Relaxed structures: SrMnSn

In SrMnSn, a fraction x of the Sn atoms was replaced by Ge. Every composition used one cell of 12 atoms with 4 of these sites, and the atoms and the lattice relaxed.

SrMnSn (P4/nmm), spin-polarized, not the ground state, relaxed in PBEsol:
{"group": "P4/nmm", "origin": 2, "cell": {"a": 4.644, "c": 7.375}, "sites": [["Mn", "2a", 0.25, 0.75, 0], ["Sn", "2c", 0.25, 0.25, 0.1958], ["Sr", "2c", 0.25, 0.25, 0.6762]]}

SrMnSn (P4/nmm), spin-polarized, not the ground state, relaxed in r2SCAN:
{"group": "P4/nmm", "origin": 2, "cell": {"a": 4.724, "c": 7.701}, "sites": [["Mn", "2a", 0.25, 0.75, 0], ["Sn", "2c", 0.25, 0.25, 0.2116], ["Sr", "2c", 0.25, 0.25, 0.6725]]}

SrMnSn (P4/nmm), spin-polarized, not the ground state, relaxed in HSE06:
{"group": "P4/nmm", "origin": 2, "cell": {"a": 4.74, "c": 7.797}, "sites": [["Mn", "2a", 0.25, 0.75, 0], ["Sn", "2c", 0.25, 0.25, 0.2161], ["Sr", "2c", 0.25, 0.25, 0.6696]]}

Sr4Mn4Sn3Ge (I4mm), spin-polarized, not the ground state, relaxed in r2SCAN (doubtful):
{"group": "I4mm", "cell": {"a": 6.596, "c": 15.286}, "sites": [["Ge", "2a", 0, 0, 0.1483], ["Mn", "8c", 0.24, 0.24, 0.2476], ["Sn", "2a", 0, 0, 0.6466], ["Sn", "4b", 0, 0.5, 0.3557], ["Sr", "2a", 0, 0, 0.4169], ["Sr", "2a", 0, 0, 0.9137], ["Sr", "4b", 0, 0.5, 0.0864]]}

Sr4Mn4Sn3Ge (I4mm), spin-polarized, not the ground state, relaxed in HSE06 (doubtful):
{"group": "I4mm", "cell": {"a": 6.625, "c": 15.465}, "sites": [["Ge", "2a", 0, 0, 0.1462], ["Mn", "8c", 0.2421, 0.2421, 0.2478], ["Sn", "2a", 0, 0, 0.643], ["Sn", "4b", 0, 0.5, 0.3581], ["Sr", "2a", 0, 0, 0.4173], ["Sr", "2a", 0, 0, 0.916], ["Sr", "4b", 0, 0.5, 0.085]]}

Sr2Mn2SnGe (Imma), spin-polarized, not the ground state, relaxed in r2SCAN (doubtful):
{"group": "Imma", "cell": {"a": 6.49, "b": 6.523, "c": 15.167}, "sites": [["Ge", "4e", 0, 0.25, 0.8512], ["Mn", "8g", 0.25, 0.0174, 0.75], ["Sn", "4e", 0, 0.25, 0.3539], ["Sr", "4e", 0, 0.25, 0.0863], ["Sr", "4e", 0, 0.25, 0.5839]]}

Sr2Mn2SnGe (Imma), spin-polarized, not the ground state, relaxed in HSE06 (doubtful):
{"group": "Imma", "cell": {"a": 6.532, "b": 6.56, "c": 15.319}, "sites": [["Ge", "4e", 0, 0.25, 0.8536], ["Mn", "8g", 0.25, 0.0139, 0.75], ["Sn", "4e", 0, 0.25, 0.3575], ["Sr", "4e", 0, 0.25, 0.084], ["Sr", "4e", 0, 0.25, 0.5834]]}

Sr4Mn4SnGe3 (I4mm), spin-polarized, not the ground state, relaxed in r2SCAN (doubtful):
{"group": "I4mm", "cell": {"a": 6.348, "c": 15.303}, "sites": [["Ge", "2a", 0, 0, 0.8621], ["Ge", "4b", 0, 0.5, 0.151], ["Mn", "8c", 0.2293, 0.2293, 0.747], ["Sn", "2a", 0, 0, 0.3462], ["Sr", "2a", 0, 0, 0.0917], ["Sr", "2a", 0, 0, 0.5778], ["Sr", "4b", 0, 0.5, 0.4161]]}

Sr4Mn4SnGe3 (I4mm), spin-polarized, not the ground state, relaxed in HSE06 (doubtful):
{"group": "I4mm", "cell": {"a": 6.454, "c": 15.183}, "sites": [["Ge", "2a", 0, 0, 0.8539], ["Ge", "4b", 0, 0.5, 0.146], ["Mn", "8c", 0.2436, 0.2436, 0.7479], ["Sn", "2a", 0, 0, 0.358], ["Sr", "2a", 0, 0, 0.0843], ["Sr", "2a", 0, 0, 0.5837], ["Sr", "4b", 0, 0.5, 0.4182]]}
